Relaxed structures: Sc3InN4

In Sc3InN4, a fraction x of the Sc atoms was replaced by Al. Every composition used one cell of 8 atoms with 3 of these sites, and the atoms and the lattice relaxed.

Sc3InN4 (Cmmm), relaxed in PBE (Quantum ESPRESSO):
{"group": "Cmmm", "cell": {"a": 6.419, "b": 9.165, "c": 3.233}, "sites": [["In", "2b", 0, 0.5, 0], ["N", "4h", 0.241, 0, 0.5], ["N", "4i", 0, 0.2428, 0], ["Sc", "2a", 0, 0, 0], ["Sc", "4f", 0.25, 0.25, 0.5]]}

Al3InN4 (Cmmm), relaxed in PBE (Quantum ESPRESSO):
{"group": "Cmmm", "cell": {"a": 6.038, "b": 8.52, "c": 3.004}, "sites": [["Al", "2a", 0, 0, 0], ["Al", "4f", 0.25, 0.25, 0.5], ["In", "2b", 0, 0.5, 0], ["N", "4h", 0.2271, 0, 0.5], ["N", "4i", 0, 0.2392, 0]]}
